Magnetic moments of DyNi2GeSi (P4/nmm)

The starting structure is that of HoIr2Si2 (P4/nmm), with Ho replaced by Dy, Ir replaced by Ni, and the Si on one of its sites replaced by Ge.

VASP relaxed the atoms and the lattice in PBE, with PBE PAW potentials (Si, Ni_pv, Ge_d, Dy_3), a 520 eV cutoff, Gaussian smearing of 0.1 eV and 7×7×3 k-points along the computed cell's own vectors. The spins are collinear and spin–orbit coupling is left out, so no moment has an orbital part. An atom's moment is the part within a sphere round it, so the atoms' moments needn't add up to the cell's.

Computing times, on virtual CPUs of a shared Intel Xeon server
Method | k-points | Work | Runs | Total CPU time
PBE (VASP) | 7×7×3 | 1 cell of 10 atoms, relaxed | 5 | 2.1 h
A total includes any relaxation, mostly from another method's geometry, and further runs for band edges, spin states, other properties or references, whose cells and meshes can differ.

The 4f electrons of Dy are frozen in the core, as in Dy³⁺, so no computed moment includes theirs. By Hund's rules the free ion has 10 μB, from spin and orbit together, and a crystal's field can lower that. The PBE formation energy is against the pure elements, each relaxed by the same method, and has no fitted corrections. In a test on known compounds, such values lay typically 0.05 eV per atom from measured enthalpies, and over 0.18 in one case of ten. It doesn't show whether the crystal is stable against other compounds.

Property | Method and value
Net spin moment of the 10-atom cell, without the 4f electrons of Dy | PBE gives 0.00 μB
Formation energy | PBE gives −0.775 eV/atom
Volume | PBE gives 15.37 Å³ per atom

In PBE the state given has no atom with a moment of 0.1 μB or more, and no gap or one of under 0.1 eV. Its spins started with sizes of 1.5 μB on Ni. The crystal was first relaxed from a start with parallel spins, and two other patterns of signs were then tried at that geometry. Both ended with much the same moments as the first. An order that wasn't tried may lie lower. The relaxation kept the symmetry of the atoms and their starting spins. Any distortions of under 0.02 Å were then averaged out.

The crystal is tetragonal (P4/nmm). Its 10-atom cell in fractional coordinates:
a, b, c = 3.985, 3.985, 9.68 Å; α, β, γ = 90°, 90°, 90°
Si 0 0 0.5
Si 0.5 0.5 0.5
Ni 0 0 0
Ni 0.5 0.5 0
Ni 0 0.5 0.6194
Ni 0.5 0 0.3806
Ge 0 0.5 0.8642
Ge 0.5 0 0.1358
Dy 0 0.5 0.2558
Dy 0.5 0 0.7442

Spin moments in μB, without the 4f electrons of Dy, in the same order of atoms:
PBE: 0.00 0.00 0.00 0.00 0.00 0.00 0.00 0.00 0.00 0.00